Relaxed structures: Pd2Au

Shear strain was applied to Pd2Au between [100] and [010]. The strain is the decrease of the right angle between them, in hundredths of a radian. Indices refer to the conventional cell of the ordered crystal (Immm). On the cubic axes of the simpler crystal in which Pd and Au aren't told apart, [010] is of the type <100> and [100] is of the type <110>. Only the atoms relaxed in the strained cells.

Pd2Au (Immm), relaxed in PBEsol:
{"group": "Immm", "cell": {"a": 2.793, "b": 3.928, "c": 8.388}, "sites": [["Au", "2c", 0, 0, 0.5], ["Pd", "4i", 0, 0, 0.1679]]}

Pd2Au (Immm), +2.25% shear strain between [100] and [010], relaxed in PBEsol:
{"group": "C2/m", "cell": {"a": 4.769, "b": 8.388, "c": 2.794, "beta": 124.56}, "sites": [["Au", "2b", 0, 0.5, 0], ["Pd", "4g", 0, 0.1679, 0]]}

Pd2Au (Immm), +4.5% shear strain between [100] and [010], relaxed in PBEsol:
{"group": "C2/m", "cell": {"a": 4.717, "b": 8.388, "c": 2.794, "beta": 123.7}, "sites": [["Au", "2b", 0, 0.5, 0], ["Pd", "4g", 0, 0.1679, 0]]}

Pd2Au (Immm), +6.75% shear strain between [100] and [010], relaxed in PBEsol:
{"group": "C2/m", "cell": {"a": 4.666, "b": 8.388, "c": 2.795, "beta": 122.83}, "sites": [["Au", "2b", 0, 0.5, 0], ["Pd", "4g", 0, 0.1679, 0]]}
